Relaxed structures: Cd3Zn5S4Te4

In Cd3Zn5S4Te4, one Te atom in 12 (site 4 of 4) was replaced by Sb or Bi. All runs used one cell of 48 atoms, in which the atoms and the lattice relaxed.

Cd3Zn5S4Te4 (P3m1), relaxed in r2SCAN (VASP):
{"group": "P3m1", "cell": {"a": 4.172, "c": 27.789}, "sites": [["Cd", "1b", "1/3", "2/3", 0.3893], ["Cd", "1c", "2/3", "1/3", 0.2404], ["Cd", "1c", "2/3", "1/3", 0.9851], ["S", "1c", "2/3", "1/3", 0.1495], ["S", "1c", "2/3", "1/3", 0.4202], ["S", "1c", "2/3", "1/3", 0.657], ["S", "1c", "2/3", "1/3", 0.8942], ["Te", "1b", "1/3", "2/3", 0.0325], ["Te", "1b", "1/3", "2/3", 0.2882], ["Te", "1b", "1/3", "2/3", 0.5392], ["Te", "1b", "1/3", "2/3", 0.7767], ["Zn", "1b", "1/3", "2/3", 0.1272], ["Zn", "1b", "1/3", "2/3", 0.6342], ["Zn", "1b", "1/3", "2/3", 0.8718], ["Zn", "1c", "2/3", "1/3", 0.5038], ["Zn", "1c", "2/3", "1/3", 0.7408]]}

Cd3Zn5S4Te4 (P3m1), relaxed in PBEsol (VASP):
{"group": "P3m1", "cell": {"a": 4.135, "c": 27.624}, "sites": [["Cd", "1b", "1/3", "2/3", 0.3895], ["Cd", "1c", "2/3", "1/3", 0.2399], ["Cd", "1c", "2/3", "1/3", 0.9845], ["S", "1c", "2/3", "1/3", 0.1494], ["S", "1c", "2/3", "1/3", 0.4199], ["S", "1c", "2/3", "1/3", 0.6568], ["S", "1c", "2/3", "1/3", 0.8941], ["Te", "1b", "1/3", "2/3", 0.0327], ["Te", "1b", "1/3", "2/3", 0.2882], ["Te", "1b", "1/3", "2/3", 0.5394], ["Te", "1b", "1/3", "2/3", 0.7768], ["Zn", "1b", "1/3", "2/3", 0.1277], ["Zn", "1b", "1/3", "2/3", 0.6348], ["Zn", "1b", "1/3", "2/3", 0.872], ["Zn", "1c", "2/3", "1/3", 0.5037], ["Zn", "1c", "2/3", "1/3", 0.7407]]}

Sb substituting for Te (site 4 of 4) in Cd3Zn5S4Te4 (P3m1), 1 in 12, spin-polarized, relaxed in r2SCAN (VASP):
{"group": "P31m", "cell": {"a": 7.196, "c": 27.923}, "sites": [["Cd", "1a", 0, 0, 0.6113], ["Cd", "2b", "1/3", "2/3", 0.6099], ["Cd", "3c", 0, 0.6643, 0.7594], ["Cd", "3c", 0, 0.6777, 0.016], ["S", "3c", 0, 0.6632, 0.8496], ["S", "3c", 0, 0.6652, 0.1066], ["S", "3c", 0, 0.6667, 0.3431], ["S", "3c", 0, 0.6676, 0.5793], ["Sb", "1a", 0, 0, 0.9659], ["Te", "1a", 0, 0, 0.2236], ["Te", "1a", 0, 0, 0.4603], ["Te", "1a", 0, 0, 0.712], ["Te", "2b", "1/3", "2/3", 0.2238], ["Te", "2b", "1/3", "2/3", 0.4605], ["Te", "2b", "1/3", "2/3", 0.7106], ["Te", "2b", "1/3", "2/3", 0.9677], ["Zn", "1a", 0, 0, 0.1289], ["Zn", "1a", 0, 0, 0.3658], ["Zn", "1a", 0, 0, 0.8735], ["Zn", "2b", "1/3", "2/3", 0.1292], ["Zn", "2b", "1/3", "2/3", 0.3658], ["Zn", "2b", "1/3", "2/3", 0.8722], ["Zn", "3c", 0, 0.6668, 0.2597], ["Zn", "3c", 0, 0.667, 0.4961]]}

Sb substituting for Te (site 4 of 4) in Cd3Zn5S4Te4 (P3m1), 1 in 12, spin-polarized, relaxed in PBEsol (VASP):
{"group": "P31m", "cell": {"a": 7.13, "c": 27.776}, "sites": [["Cd", "1a", 0, 0, 0.6109], ["Cd", "2b", "1/3", "2/3", 0.6095], ["Cd", "3c", 0, 0.6643, 0.76], ["Cd", "3c", 0, 0.678, 0.0167], ["S", "3c", 0, 0.6638, 0.8497], ["S", "3c", 0, 0.6654, 0.1067], ["S", "3c", 0, 0.6667, 0.3433], ["S", "3c", 0, 0.6676, 0.5795], ["Sb", "1a", 0, 0, 0.9655], ["Te", "1a", 0, 0, 0.2235], ["Te", "1a", 0, 0, 0.4601], ["Te", "1a", 0, 0, 0.7118], ["Te", "2b", "1/3", "2/3", 0.2237], ["Te", "2b", "1/3", "2/3", 0.4603], ["Te", "2b", "1/3", "2/3", 0.7104], ["Te", "2b", "1/3", "2/3", 0.9677], ["Zn", "1a", 0, 0, 0.1288], ["Zn", "1a", 0, 0, 0.3653], ["Zn", "1a", 0, 0, 0.8728], ["Zn", "2b", "1/3", "2/3", 0.129], ["Zn", "2b", "1/3", "2/3", 0.3654], ["Zn", "2b", "1/3", "2/3", 0.872], ["Zn", "3c", 0, 0.6668, 0.2598], ["Zn", "3c", 0, 0.667, 0.4961]]}

Bi substituting for Te (site 4 of 4) in Cd3Zn5S4Te4 (P3m1), 1 in 12, spin-polarized, relaxed in r2SCAN (VASP):
{"group": "P31m", "cell": {"a": 7.201, "c": 27.984}, "sites": [["Bi", "1a", 0, 0, 0.9644], ["Cd", "1a", 0, 0, 0.6115], ["Cd", "2b", "1/3", "2/3", 0.6094], ["Cd", "3c", 0, 0.6628, 0.7583], ["Cd", "3c", 0, 0.6729, 0.0172], ["S", "3c", 0, 0.6623, 0.8486], ["S", "3c", 0, 0.6646, 0.1075], ["S", "3c", 0, 0.6668, 0.3436], ["S", "3c", 0, 0.6681, 0.5791], ["Te", "1a", 0, 0, 0.2242], ["Te", "1a", 0, 0, 0.4604], ["Te", "1a", 0, 0, 0.712], ["Te", "2b", "1/3", "2/3", 0.2246], ["Te", "2b", "1/3", "2/3", 0.4607], ["Te", "2b", "1/3", "2/3", 0.7097], ["Te", "2b", "1/3", "2/3", 0.9674], ["Zn", "1a", 0, 0, 0.1297], ["Zn", "1a", 0, 0, 0.3662], ["Zn", "1a", 0, 0, 0.8695], ["Zn", "2b", "1/3", "2/3", 0.1303], ["Zn", "2b", "1/3", "2/3", 0.3663], ["Zn", "2b", "1/3", "2/3", 0.8714], ["Zn", "3c", 0, 0.667, 0.2604], ["Zn", "3c", 0, 0.6673, 0.4962]]}

Bi substituting for Te (site 4 of 4) in Cd3Zn5S4Te4 (P3m1), 1 in 12, spin-polarized, relaxed in PBEsol (VASP):
{"group": "P31m", "cell": {"a": 7.136, "c": 27.833}, "sites": [["Bi", "1a", 0, 0, 0.9639], ["Cd", "1a", 0, 0, 0.6113], ["Cd", "2b", "1/3", "2/3", 0.6092], ["Cd", "3c", 0, 0.6628, 0.7587], ["Cd", "3c", 0, 0.6731, 0.0178], ["S", "3c", 0, 0.6627, 0.8486], ["S", "3c", 0, 0.6647, 0.1076], ["S", "3c", 0, 0.6668, 0.3438], ["S", "3c", 0, 0.6681, 0.5793], ["Te", "1a", 0, 0, 0.2241], ["Te", "1a", 0, 0, 0.4603], ["Te", "1a", 0, 0, 0.7119], ["Te", "2b", "1/3", "2/3", 0.2245], ["Te", "2b", "1/3", "2/3", 0.4605], ["Te", "2b", "1/3", "2/3", 0.7096], ["Te", "2b", "1/3", "2/3", 0.9673], ["Zn", "1a", 0, 0, 0.1295], ["Zn", "1a", 0, 0, 0.3658], ["Zn", "1a", 0, 0, 0.8686], ["Zn", "2b", "1/3", "2/3", 0.1301], ["Zn", "2b", "1/3", "2/3", 0.3659], ["Zn", "2b", "1/3", "2/3", 0.8711], ["Zn", "3c", 0, 0.667, 0.2606], ["Zn", "3c", 0, 0.6672, 0.4962]]}
